Relaxed structures: Sc2HfN2

One point defect at a time was put into Sc2HfN2: N vacancy; Sc vacancy. The perfect cell has 35 atoms. Its lattice was held, and the atoms relaxed.

Sc2HfN2 (R-3m), relaxed in r2SCAN:
{"group": "R-3m", "cell": {"a": 3.215, "c": 23.757}, "sites": [["Hf", "3a", 0, 0, 0], ["N", "6c", 0, 0, 0.3878], ["Sc", "6c", 0, 0, 0.2274]]}

Sc2HfN2 (R-3m), relaxed in r2SCAN+SOC:
{"group": "R-3m", "cell": {"a": 3.214, "c": 23.749}, "sites": [["Hf", "3a", 0, 0, 0], ["N", "6c", 0, 0, 0.3878], ["Sc", "6c", 0, 0, 0.2274]]}

A neutral N vacancy in Sc2HfN2 (R-3m), 35-atom cell, relaxed in r2SCAN:
{"group": "R3", "cell": {"a": 8.506, "c": 23.757}, "sites": [["Hf", "3a", 0, 0, 0.8572], ["Hf", "9b", 0.0463, 0.8079, 0.5238], ["Hf", "9b", 0.1384, 0.4235, 0.8562], ["N", "3a", 0, 0, 0.4695], ["N", "9b", 0.0446, 0.8086, 0.9116], ["N", "9b", 0.0477, 0.8104, 0.136], ["N", "9b", 0.1416, 0.4281, 0.4694], ["N", "9b", 0.1442, 0.4303, 0.2446], ["Sc", "3a", 0, 0, 0.0852], ["Sc", "3a", 0, 0, 0.6291], ["Sc", "9b", 0.0449, 0.8076, 0.7509], ["Sc", "9b", 0.0478, 0.804, 0.2984], ["Sc", "9b", 0.1388, 0.4279, 0.6295], ["Sc", "9b", 0.1449, 0.4303, 0.0841]]}

A neutral N vacancy in Sc2HfN2 (R-3m), 35-atom cell, relaxed in PBEsol:
{"group": "R3", "cell": {"a": 8.448, "c": 23.572}, "sites": [["Hf", "3a", 0, 0, 0.1428], ["Hf", "9b", 0.0482, 0.2434, 0.8107], ["Hf", "9b", 0.1414, 0.7129, 0.1428], ["N", "3a", 0, 0, 0.5311], ["N", "9b", 0.047, 0.2386, 0.1979], ["N", "9b", 0.0475, 0.2374, 0.4213], ["N", "9b", 0.1422, 0.7126, 0.7545], ["N", "9b", 0.1436, 0.7142, 0.5312], ["Sc", "3a", 0, 0, 0.3711], ["Sc", "3a", 0, 0, 0.9146], ["Sc", "9b", 0.0456, 0.2388, 0.0375], ["Sc", "9b", 0.0482, 0.2364, 0.5822], ["Sc", "9b", 0.1374, 0.7144, 0.3686], ["Sc", "9b", 0.1409, 0.7114, 0.9154]]}

A neutral N vacancy in Sc2HfN2 (R-3m), 35-atom cell, relaxed in r2SCAN+SOC:
{"group": "R3", "cell": {"a": 8.503, "c": 23.749}, "sites": [["Hf", "3a", 0, 0, 0.8572], ["Hf", "9b", 0.0463, 0.8079, 0.5238], ["Hf", "9b", 0.1385, 0.4235, 0.8562], ["N", "3a", 0, 0, 0.4695], ["N", "9b", 0.0445, 0.8086, 0.9115], ["N", "9b", 0.0477, 0.8104, 0.136], ["N", "9b", 0.1416, 0.4281, 0.4695], ["N", "9b", 0.1443, 0.4304, 0.2446], ["Sc", "3a", 0, 0, 0.0852], ["Sc", "3a", 0, 0, 0.6291], ["Sc", "9b", 0.0449, 0.8076, 0.751], ["Sc", "9b", 0.0477, 0.8041, 0.2984], ["Sc", "9b", 0.1387, 0.428, 0.6294], ["Sc", "9b", 0.1448, 0.4302, 0.084]]}

A neutral Sc vacancy in Sc2HfN2 (R-3m), 35-atom cell, relaxed in r2SCAN:
{"group": "R3", "cell": {"a": 8.506, "c": 23.757}, "sites": [["Hf", "3a", 0, 0, 0.9999], ["Hf", "9b", 0.0508, 0.8142, 0.6676], ["Hf", "9b", 0.1474, 0.4327, 0.9982], ["N", "3a", 0, 0, 0.3865], ["N", "3a", 0, 0, 0.6119], ["N", "9b", 0.0473, 0.8095, 0.054], ["N", "9b", 0.0493, 0.801, 0.2809], ["N", "9b", 0.1378, 0.4277, 0.6112], ["N", "9b", 0.1422, 0.4264, 0.3879], ["Sc", "3a", 0, 0, 0.7746], ["Sc", "9b", 0.0448, 0.8035, 0.8946], ["Sc", "9b", 0.049, 0.8108, 0.439], ["Sc", "9b", 0.1409, 0.4275, 0.7717], ["Sc", "9b", 0.1449, 0.4244, 0.2279]]}

A neutral Sc vacancy in Sc2HfN2 (R-3m), 35-atom cell, relaxed in PBEsol:
{"group": "R3", "cell": {"a": 8.448, "c": 23.572}, "sites": [["Hf", "3a", 0, 0, 0], ["Hf", "9b", 0.0477, 0.2339, 0.6683], ["Hf", "9b", 0.1475, 0.7176, 0.9991], ["N", "3a", 0, 0, 0.3887], ["N", "3a", 0, 0, 0.6128], ["N", "9b", 0.044, 0.2385, 0.056], ["N", "9b", 0.049, 0.2399, 0.2782], ["N", "9b", 0.1354, 0.7159, 0.3867], ["N", "9b", 0.1424, 0.7139, 0.6119], ["Sc", "3a", 0, 0, 0.2262], ["Sc", "9b", 0.0467, 0.2391, 0.8952], ["Sc", "9b", 0.053, 0.2422, 0.4383], ["Sc", "9b", 0.1369, 0.7123, 0.7715], ["Sc", "9b", 0.1443, 0.7157, 0.2282]]}

A neutral Sc vacancy in Sc2HfN2 (R-3m), 35-atom cell, relaxed in r2SCAN+SOC:
{"group": "R3", "cell": {"a": 8.503, "c": 23.749}, "sites": [["Hf", "3a", 0, 0, 0.9999], ["Hf", "9b", 0.0508, 0.8142, 0.6676], ["Hf", "9b", 0.1474, 0.4326, 0.9982], ["N", "3a", 0, 0, 0.3865], ["N", "3a", 0, 0, 0.6119], ["N", "9b", 0.0473, 0.8094, 0.0539], ["N", "9b", 0.0493, 0.8011, 0.2809], ["N", "9b", 0.1378, 0.4277, 0.6112], ["N", "9b", 0.1421, 0.4264, 0.3879], ["Sc", "3a", 0, 0, 0.7746], ["Sc", "9b", 0.0448, 0.8035, 0.8946], ["Sc", "9b", 0.049, 0.8108, 0.439], ["Sc", "9b", 0.141, 0.4275, 0.7717], ["Sc", "9b", 0.1449, 0.4244, 0.2279]]}
